Relaxed structures: NaLiTa2O6

In NaLiTa2O6, one Ta atom in 8 (site 1 of 2) was replaced by Ti or Nb. All runs used one cell of 40 atoms, in which the atoms and the lattice relaxed.

Ti substituting for Ta (site 1 of 2) in NaLiTa2O6 (R3), 1 in 8, relaxed in PBE (VASP):
{"group": "R3", "cell": {"a": 10.782, "c": 13.884}, "sites": [["Li", "3a", 0, 0, 0.7145], ["Li", "9b", 0.0108, 0.505, 0.7166], ["Na", "3a", 0, 0, 0.2357], ["Na", "9b", 0.1698, 0.8298, 0.5781], ["O", "9b", 0.0334, 0.1685, 0.4308], ["O", "9b", 0.0341, 0.6693, 0.4324], ["O", "9b", 0.0474, 0.3805, 0.9306], ["O", "9b", 0.0551, 0.8846, 0.9335], ["O", "9b", 0.123, 0.6742, 0.9346], ["O", "9b", 0.1349, 0.4669, 0.4291], ["O", "9b", 0.1615, 0.121, 0.6004], ["O", "9b", 0.1661, 0.0345, 0.0966], ["Ta", "3a", 0, 0, 0.5015], ["Ta", "9b", 0.1654, 0.8313, 0.3396], ["Ta", "9b", 0.166, 0.3348, 0.835], ["Ti", "3a", 0, 0, 0.0018]]}

Nb substituting for Ta (site 1 of 2) in NaLiTa2O6 (R3), 1 in 8, relaxed in PBE (VASP):
{"group": "R3", "cell": {"a": 10.792, "c": 13.905}, "sites": [["Li", "3a", 0, 0, 0.7151], ["Li", "9b", 0.0017, 0.5003, 0.7147], ["Na", "3a", 0, 0, 0.2393], ["Na", "9b", 0.0004, 0.5004, 0.2408], ["Nb", "3a", 0, 0, 0.0016], ["O", "9b", 0.0331, 0.6674, 0.4308], ["O", "9b", 0.0342, 0.1685, 0.4314], ["O", "9b", 0.0472, 0.8765, 0.9337], ["O", "9b", 0.0482, 0.3761, 0.9344], ["O", "9b", 0.1232, 0.6714, 0.9334], ["O", "9b", 0.1351, 0.4665, 0.4317], ["O", "9b", 0.1619, 0.1182, 0.6005], ["O", "9b", 0.165, 0.0301, 0.0979], ["Ta", "3a", 0, 0, 0.502], ["Ta", "9b", 0.0001, 0.5002, 0.0055], ["Ta", "9b", 0.1669, 0.3356, 0.8343]]}
